Cubic LiTl2CrF6 from first principles

The starting structure is that of NaMoTl2F6 (Fm-3m), with Mo replaced by Cr, and Na replaced by Li.

Method
VASP relaxed the atoms and the lattice in PBE+U, with PBE PAW potentials (Li_sv, F, Cr_pv, Tl_d), a 520 eV cutoff, Gaussian smearing of 0.05 eV, U = 3.7 eV on Cr d and 5×5×5 k-points along the computed cell's own vectors. r2SCAN was run once at that geometry, with no U, from the same starting spins. Its potential for Cr has the 3p shell in the core. The spins are collinear and spin–orbit coupling is left out, so no moment has an orbital part. An atom's moment is the part within a sphere round it, so the atoms' moments needn't add up to the cell's. In a test, such moments on V to Ni lay typically 0.2 to 0.4 μB from measured ordered moments. In a test, a search of spin orders like the one below ended with antiparallel spins for three in four known antiferromagnets, and with parallel ones for seven in eight ferromagnets.

Computing times, on virtual CPUs of a shared server
Method | k-points | Work | Runs | Total CPU time
PBE+U (VASP) | 5×5×5 | 1 cell of 10 atoms, relaxed | 6 | 97 min
r2SCAN (VASP) | 5×5×5 | 1 cell of 10 atoms, fixed geometry | 1 | 7.7 min
A total includes any relaxation, mostly from another method's geometry, and further runs for band edges, spin states, other properties or references, whose cells and meshes can differ.

The PBE+U formation energy is against the pure elements, each relaxed by the same method but with no U on Cr. It includes the fitted corrections of Wang et al. (2021) that the Materials Project uses: −0.462 eV for each F and −1.999 eV for each Cr. In a test on known compounds, such values lay typically 0.05 eV per atom from measured enthalpies, and over 0.18 in one case of ten. It doesn't show whether the crystal is stable against other compounds.

Structure
The crystal is cubic (Fm-3m). Its 10-atom cell in POSCAR format:
LiTl2CrF6
1.0
0 4.1892 4.1892
4.1892 0 4.1892
4.1892 4.1892 0
Li F Cr Tl
1 6 1 2
Direct
0.5 0.5 0.5
0.7646 0.2354 0.7646
0.2354 0.2354 0.7646
0.7646 0.7646 0.2354
0.7646 0.2354 0.2354
0.2354 0.7646 0.2354
0.2354 0.7646 0.7646
0 0 0
0.75 0.75 0.75
0.25 0.25 0.25

Spin moments in μB, in the same order of atoms:
PBE+U: 0.00 0.00 0.00 0.00 0.00 0.00 0.00 2.91 0.00 0.00
r2SCAN: 0.00 0.01 0.01 0.01 0.01 0.01 0.01 2.87 0.00 0.00

Results
Net spin moment of the 10-atom cell: PBE+U gives 3.00 μB, r2SCAN gives 3.00 μB
Formation energy: PBE+U gives −2.701 eV/atom
Volume: PBE+U gives 14.70 Å³ per atom

In PBE+U the state given has parallel spins, and a gap at the computed k-points. Its spins started with sizes of 4 μB on Cr. The crystal was first relaxed from a start with parallel spins, and two other patterns of signs were then tried at that geometry. The first state is the one given. The nearest other had antiparallel spins that cancel, and lay within 1 meV per atom of Cr of it, above or below. So small a difference leaves the true order open. The relaxation kept the symmetry of the atoms and their starting spins. Any distortions of under 0.02 Å were then averaged out.